SrNiAl2 (R3m)

The starting structure is a calculated one from the Alexandria database (agm003169290).

r2SCAN: meta-GGA DFT (our DFT code), gave the structure
HSE06: hybrid DFT (our DFT code), at the r2SCAN geometry
PBEsol: plane-wave DFT (our DFT code), relaxed for itself
PET-OMat-S: machine-learned potential, relaxed for itself

Computing times, on virtual CPUs of a shared AMD EPYC server
Method | k-points | One run
r2SCAN (our DFT code) | 9×9×9 | 47 s on 1 CPU
r2SCAN (VASP) | 9×9×9 | not given
PBEsol (our DFT code) | 9×9×9 | 34 s on 1 CPU
r2SCAN+rVV10 (our DFT code) | 9×9×9 | 30 s on 1 CPU
HSE06 (our DFT code) | 9×9×9 | 2 min on 6 CPUs
PET-OMat-S | n/a | under 1 s on 1 CPU
PBEsol+DMFT (w2dynamics) | 10×10×10 | not given
One run is the wall time to compute the 4-atom cell from scratch, at fixed geometry with those k-points, plus any analysis of its bands, orbitals and charges, which differs between methods. DMFT's k-points and times are for primitive cells, which can have fewer atoms, and one run covers its bands and all the iterations of its loop.

The properties listed below are for a state with no moment on Ni. The Fermi velocity is from interpolated bands, which at times puts it 10 to 20% too low. HSE06 tends to make a metal's bands too wide and its moments too large, so a GGA is often nearer to measurement. The density of states is a broadened average over interpolated bands, and can be 20% or more from the value at the Fermi level itself.

The crystal is trigonal (R3m). Its primitive cell in POSCAR format:
SrNiAl2
1.0
2.1233 3.6776 0
-2.1233 3.6776 0
0 -2.4517 5.6792
Al Ni Sr
2 1 1
Direct
0.4745 0.4745 0.4234
0.1923 0.1923 0.5769
0.8216 0.8216 0.4647
0.9998 0.9998 0.9993

Property | r2SCAN | HSE06 | PBEsol | PET-OMat-S
Formation energy (eV/atom) | −0.379 | n/a | −0.343 | −0.355
Volume per atom (Å³) | 22.17 | n/a | 21.64 | 22.25
Bulk modulus (GPa) | n/a | n/a | 59 | 55
Density of states at E_F (states/eV per atom) | 0.60 | 0.51 | 0.64 | n/a
Shear modulus (GPa) | n/a | n/a | 34 | 30
Debye temperature from elasticity (K) | n/a | n/a | 354 | 334
Highest phonon at Γ (cm⁻¹) | n/a | n/a | 366 | 367
Mean Fermi velocity (10⁵ m/s) | 4.4 | 5.4 | 4.2 | n/a

It has no band gap in r2SCAN. It has none in HSE06 either. Dynamical mean-field theory (PBEsol+DMFT in w2dynamics; U = 8.5 eV and J = 0.93 eV on Ni d) describes the paramagnet at 600 K. Such results depend on U and J. The paramagnet is a Fermi liquid. It has a mass enhancement of 1.1 and no large unscreened d moment.

At 0 K, PBEsol finds no imaginary vibration at the zone centre.